Relaxed structures: Cd5SSe2Te2

In Cd5SSe2Te2, every Cd atom was replaced by Mg, Zn, Hg or Pb. Each began in the structure of Cd5SSe2Te2, and the atoms and the lattice relaxed within its symmetry.

Cd5SSe2Te2 (Imm2), relaxed in r2SCAN (VASP):
{"group": "Imm2", "cell": {"a": 4.439, "b": 4.44, "c": 31.018}, "sites": [["Cd", "2b", 0, 0.5, 0.0039], ["Cd", "2b", 0, 0.5, 0.2006], ["Cd", "2b", 0, 0.5, 0.4082], ["Cd", "2b", 0, 0.5, 0.5899], ["Cd", "2b", 0, 0.5, 0.7973], ["S", "2a", 0, 0, 0.5467], ["Se", "2a", 0, 0, 0.749], ["Se", "2a", 0, 0, 0.9563], ["Te", "2a", 0, 0, 0.1453], ["Te", "2a", 0, 0, 0.3528]]}

Cd5SSe2Te2 (Imm2), relaxed in PBEsol (VASP):
{"group": "Imm2", "cell": {"a": 4.398, "b": 4.398, "c": 30.78}, "sites": [["Cd", "2a", 0, 0, 0.004], ["Cd", "2a", 0, 0, 0.2006], ["Cd", "2a", 0, 0, 0.4081], ["Cd", "2a", 0, 0, 0.59], ["Cd", "2a", 0, 0, 0.7973], ["S", "2b", 0, 0.5, 0.5468], ["Se", "2b", 0, 0.5, 0.749], ["Se", "2b", 0, 0.5, 0.9562], ["Te", "2b", 0, 0.5, 0.1454], ["Te", "2b", 0, 0.5, 0.3527]]}

Cd5SSe2Te2 (Imm2), relaxed in MS2 (VASP):
{"group": "Imm2", "cell": {"a": 4.417, "b": 4.419, "c": 30.959}, "sites": [["Cd", "2b", 0, 0.5, 0.2026], ["Cd", "2b", 0, 0.5, 0.4093], ["Cd", "2b", 0, 0.5, 0.5924], ["Cd", "2b", 0, 0.5, 0.7994], ["Cd", "2b", 0, 0.5, 0.9962], ["S", "2a", 0, 0, 0.9531], ["Se", "2a", 0, 0, 0.5441], ["Se", "2a", 0, 0, 0.751], ["Te", "2a", 0, 0, 0.1475], ["Te", "2a", 0, 0, 0.3544]]}

Cd5SSe2Te2 (Imm2), relaxed in LDA (CP2K):
{"group": "Imm2", "cell": {"a": 4.367, "b": 4.367, "c": 30.566}, "sites": [["Cd", "2b", 0, 0.5, 0.0037], ["Cd", "2b", 0, 0.5, 0.2008], ["Cd", "2b", 0, 0.5, 0.4081], ["Cd", "2b", 0, 0.5, 0.5901], ["Cd", "2b", 0, 0.5, 0.7972], ["S", "2a", 0, 0, 0.5468], ["Se", "2a", 0, 0, 0.749], ["Se", "2a", 0, 0, 0.956], ["Te", "2a", 0, 0, 0.1455], ["Te", "2a", 0, 0, 0.3527]]}

Mg5SSe2Te2 (Imm2), relaxed in PBEsol (VASP):
{"group": "Imm2", "cell": {"a": 4.321, "b": 4.324, "c": 29.977}, "sites": [["Mg", "2a", 0, 0, 0.0048], ["Mg", "2a", 0, 0, 0.2008], ["Mg", "2a", 0, 0, 0.4104], ["Mg", "2a", 0, 0, 0.5873], ["Mg", "2a", 0, 0, 0.7966], ["S", "2b", 0, 0.5, 0.5458], ["Se", "2b", 0, 0.5, 0.7487], ["Se", "2b", 0, 0.5, 0.958], ["Te", "2b", 0, 0.5, 0.144], ["Te", "2b", 0, 0.5, 0.3535]]}

Mg5SSe2Te2 (Imm2), relaxed in LDA (CP2K):
{"group": "Imm2", "cell": {"a": 4.306, "b": 4.31, "c": 29.954}, "sites": [["Mg", "2b", 0, 0.5, 0.2034], ["Mg", "2b", 0, 0.5, 0.4117], ["Mg", "2b", 0, 0.5, 0.5901], ["Mg", "2b", 0, 0.5, 0.7989], ["Mg", "2b", 0, 0.5, 0.9956], ["S", "2a", 0, 0, 0.9541], ["Se", "2a", 0, 0, 0.5426], ["Se", "2a", 0, 0, 0.7512], ["Te", "2a", 0, 0, 0.1468], ["Te", "2a", 0, 0, 0.3554]]}

Zn5SSe2Te2 (Imm2), relaxed in PBEsol (VASP):
{"group": "Imm2", "cell": {"a": 4.081, "b": 4.082, "c": 28.625}, "sites": [["S", "2a", 0, 0, 0.5466], ["Se", "2a", 0, 0, 0.749], ["Se", "2a", 0, 0, 0.9564], ["Te", "2a", 0, 0, 0.1452], ["Te", "2a", 0, 0, 0.3528], ["Zn", "2b", 0, 0.5, 0.0042], ["Zn", "2b", 0, 0.5, 0.2008], ["Zn", "2b", 0, 0.5, 0.4085], ["Zn", "2b", 0, 0.5, 0.5895], ["Zn", "2b", 0, 0.5, 0.7971]]}

Zn5SSe2Te2 (Imm2), relaxed in LDA (CP2K):
{"group": "Imm2", "cell": {"a": 4.048, "b": 4.049, "c": 28.382}, "sites": [["S", "2b", 0, 0.5, 0.5466], ["Se", "2b", 0, 0.5, 0.7489], ["Se", "2b", 0, 0.5, 0.9565], ["Te", "2b", 0, 0.5, 0.1451], ["Te", "2b", 0, 0.5, 0.3528], ["Zn", "2a", 0, 0, 0.0042], ["Zn", "2a", 0, 0, 0.2008], ["Zn", "2a", 0, 0, 0.4087], ["Zn", "2a", 0, 0, 0.5893], ["Zn", "2a", 0, 0, 0.797]]}

Hg5SSe2Te2 (Imm2), relaxed in PBEsol (VASP):
{"group": "Imm2", "cell": {"a": 4.433, "b": 4.434, "c": 30.967}, "sites": [["Hg", "2a", 0, 0, 0.0039], ["Hg", "2a", 0, 0, 0.2003], ["Hg", "2a", 0, 0, 0.4075], ["Hg", "2a", 0, 0, 0.5907], ["Hg", "2a", 0, 0, 0.7977], ["S", "2b", 0, 0.5, 0.547], ["Se", "2b", 0, 0.5, 0.749], ["Se", "2b", 0, 0.5, 0.9558], ["Te", "2b", 0, 0.5, 0.1456], ["Te", "2b", 0, 0.5, 0.3525]]}

Hg5SSe2Te2 (Imm2), relaxed in MS2 (VASP):
{"group": "Imm2", "cell": {"a": 4.444, "b": 4.445, "c": 30.967}, "sites": [["Hg", "2b", 0, 0.5, 0.0033], ["Hg", "2b", 0, 0.5, 0.2001], ["Hg", "2b", 0, 0.5, 0.4066], ["Hg", "2b", 0, 0.5, 0.5919], ["Hg", "2b", 0, 0.5, 0.7981], ["S", "2a", 0, 0, 0.5472], ["Se", "2a", 0, 0, 0.7491], ["Se", "2a", 0, 0, 0.9554], ["Te", "2a", 0, 0, 0.146], ["Te", "2a", 0, 0, 0.3523]]}

Hg5SSe2Te2 (Imm2), relaxed in LDA (CP2K):
{"group": "Imm2", "cell": {"a": 4.396, "b": 4.396, "c": 30.684}, "sites": [["Hg", "2b", 0, 0.5, 0.2026], ["Hg", "2b", 0, 0.5, 0.4099], ["Hg", "2b", 0, 0.5, 0.592], ["Hg", "2b", 0, 0.5, 0.7994], ["Hg", "2b", 0, 0.5, 0.9961], ["S", "2a", 0, 0, 0.9532], ["Se", "2a", 0, 0, 0.5439], ["Se", "2a", 0, 0, 0.751], ["Te", "2a", 0, 0, 0.1473], ["Te", "2a", 0, 0, 0.3546]]}

Hg5SSe2Te2 (Imm2), held on the lattice of Cd5SSe2Te2, relaxed in r2SCAN (VASP):
{"group": "Imm2", "cell": {"a": 4.439, "b": 4.44, "c": 31.02}, "sites": [["Hg", "2b", 0, 0.5, 0.0039], ["Hg", "2b", 0, 0.5, 0.2003], ["Hg", "2b", 0, 0.5, 0.4076], ["Hg", "2b", 0, 0.5, 0.5906], ["Hg", "2b", 0, 0.5, 0.7977], ["S", "2a", 0, 0, 0.5469], ["Se", "2a", 0, 0, 0.749], ["Se", "2a", 0, 0, 0.956], ["Te", "2a", 0, 0, 0.1455], ["Te", "2a", 0, 0, 0.3526]]}

Hg5SSe2Te2 (Imm2), held on the lattice of Cd5SSe2Te2, relaxed in PBEsol (VASP):
{"group": "Imm2", "cell": {"a": 4.398, "b": 4.398, "c": 30.78}, "sites": [["Hg", "2b", 0, 0.5, 0.004], ["Hg", "2b", 0, 0.5, 0.2004], ["Hg", "2b", 0, 0.5, 0.4075], ["Hg", "2b", 0, 0.5, 0.5906], ["Hg", "2b", 0, 0.5, 0.7976], ["S", "2a", 0, 0, 0.547], ["Se", "2a", 0, 0, 0.749], ["Se", "2a", 0, 0, 0.9559], ["Te", "2a", 0, 0, 0.1455], ["Te", "2a", 0, 0, 0.3526]]}

Hg5SSe2Te2 (Imm2), held on the lattice of Cd5SSe2Te2, relaxed in LDA (CP2K):
{"group": "Imm2", "cell": {"a": 4.367, "b": 4.368, "c": 30.566}, "sites": [["Hg", "2a", 0, 0, 0.004], ["Hg", "2a", 0, 0, 0.2006], ["Hg", "2a", 0, 0, 0.4081], ["Hg", "2a", 0, 0, 0.5901], ["Hg", "2a", 0, 0, 0.7974], ["S", "2b", 0, 0.5, 0.5468], ["Se", "2b", 0, 0.5, 0.749], ["Se", "2b", 0, 0.5, 0.9561], ["Te", "2b", 0, 0.5, 0.1454], ["Te", "2b", 0, 0.5, 0.3527]]}
